Crystal record: AlB2N2P (P3m1)

The starting structure is that of BN (P6_3mc), with 1/3 of the B replaced by Al and 1/3 of the N replaced by P in one ordered arrangement.

How was it computed?
Structure relaxed by PBEsol in the program VASP. Also run on that structure: the hybrid HSEsol (VASP). Relaxed separately: the machine-learned potential MACE-MPA-0.

Computing times, on virtual CPUs of a shared server
Method | k-points | One run
PBEsol (VASP) | 9×9×2 | 70 s on 1 CPU
revTPSS (VASP) | 9×9×2 | 5.8 min on 1 CPU
HSEsol (VASP) | 5×5×1 | 6.5 min on 1 CPU
MACE-MPA-0 | n/a | under 1 s on 1 CPU
One run is the wall time to compute the 12-atom cell from scratch, at fixed geometry with those k-points, plus any analysis of its bands, orbitals and charges, which differs between methods.

A machine-learned potential finds that this structure, once disturbed, distorts and gains at least 212 meV per atom. The HSEsol k-mesh misses a band edge, which was reached by a step of 0.49 eV along the PBEsol bands. The formation energy's elemental references include orthorhombic P.

Where are the atoms?
The crystal is trigonal (P3m1). Its primitive cell in POSCAR format:
AlB2N2P
1.0
2.9707 0 0
-1.4854 2.5727 0
0 0 14.6597
B N Al P
4 4 2 2
Direct
0 0 0.3371
0.6667 0.3333 0.1516
0 0 0.6603
0.6667 0.3333 0.5209
0.6667 0.3333 0.0443
0 0 0.5543
0 0 0.8711
0.6667 0.3333 0.6948
0 0 0.9994
0.6667 0.3333 0.825
0 0 0.2048
0.6667 0.3333 0.3863

What is known of its stability?
At 0 K, MACE-MPA-0 finds it unstable, with imaginary vibration in a supercell of 48 atoms (down to 196i cm⁻¹).

What does the calculation predict?
Property | Method and value
Band gap (eV) | PBEsol gives 0.56, HSEsol gives 1.41
Formation energy (eV/atom) | PBEsol gives −0.719, MACE-MPA-0 gives −0.610
Volume per atom (Å³) | PBEsol gives 9.34, MACE-MPA-0 gives 9.41
Bulk modulus (GPa) | MACE-MPA-0 gives 211

In PBEsol the gap is indirect; the valence edge is mainly B p and P p.